Relaxed structures: MoZn6

In MoZn6, every Zn atom was replaced by Ga or Cd. Each began in the structure of MoZn6, and the atoms and the lattice relaxed within its symmetry.

MoZn6 (Fm-3m), relaxed in PBEsol (VASP):
{"group": "Fm-3m", "cell": {"a": 7.586}, "sites": [["Mo", "4a", 0, 0, 0], ["Zn", "24d", 0, 0.25, 0.25]]}

MoZn6 (Fm-3m), relaxed in LDA (GPAW):
{"group": "Fm-3m", "cell": {"a": 7.48}, "sites": [["Mo", "4a", 0, 0, 0], ["Zn", "24d", 0, 0.25, 0.25]]}

MoZn6 (Fm-3m), relaxed in SCAN+rVV10 (VASP):
{"group": "Fm-3m", "cell": {"a": 7.567}, "sites": [["Mo", "4a", 0, 0, 0], ["Zn", "24d", 0, 0.25, 0.25]]}

MoZn6 (Fm-3m), relaxed in vdW-DF-cx (SIESTA):
{"group": "Fm-3m", "cell": {"a": 7.557}, "sites": [["Mo", "4a", 0, 0, 0], ["Zn", "24d", 0, 0.25, 0.25]]}

MoGa6 (Fm-3m), unstable to distortion according to a learned potential, relaxed in LDA (GPAW):
{"group": "Fm-3m", "cell": {"a": 7.709}, "sites": [["Ga", "24d", 0, 0.25, 0.25], ["Mo", "4a", 0, 0, 0]]}

MoGa6 (Fm-3m), unstable to distortion according to a learned potential, relaxed in r2SCAN (GPAW):
{"group": "Fm-3m", "cell": {"a": 7.796}, "sites": [["Ga", "24d", 0, 0.25, 0.25], ["Mo", "4a", 0, 0, 0]]}

MoGa6 (Fm-3m), unstable to distortion according to a learned potential, relaxed in SCAN+rVV10 (VASP):
{"group": "Fm-3m", "cell": {"a": 7.741}, "sites": [["Ga", "24d", 0, 0.25, 0.25], ["Mo", "4a", 0, 0, 0]]}

MoGa6 (Fm-3m), unstable to distortion according to a learned potential, relaxed in HSE06 (VASP):
{"group": "Fm-3m", "cell": {"a": 7.796}, "sites": [["Ga", "24d", 0, 0.25, 0.25], ["Mo", "4a", 0, 0, 0]]}

MoCd6 (Fm-3m), spin-polarized, relaxed in LDA (GPAW):
{"group": "Fm-3m", "cell": {"a": 8.237}, "sites": [["Cd", "24d", 0, 0.25, 0.25], ["Mo", "4a", 0, 0, 0]]}

MoCd6 (Fm-3m), spin-polarized, relaxed in r2SCAN (GPAW):
{"group": "Fm-3m", "cell": {"a": 8.425}, "sites": [["Cd", "24d", 0, 0.25, 0.25], ["Mo", "4a", 0, 0, 0]]}

MoCd6 (Fm-3m), spin-polarized, relaxed in SCAN+rVV10 (VASP):
{"group": "Fm-3m", "cell": {"a": 8.37}, "sites": [["Cd", "24d", 0, 0.25, 0.25], ["Mo", "4a", 0, 0, 0]]}

MoCd6 (Fm-3m), spin-polarized, relaxed in vdW-DF-cx (SIESTA):
{"group": "Fm-3m", "cell": {"a": 8.381}, "sites": [["Cd", "24d", 0, 0.25, 0.25], ["Mo", "4a", 0, 0, 0]]}
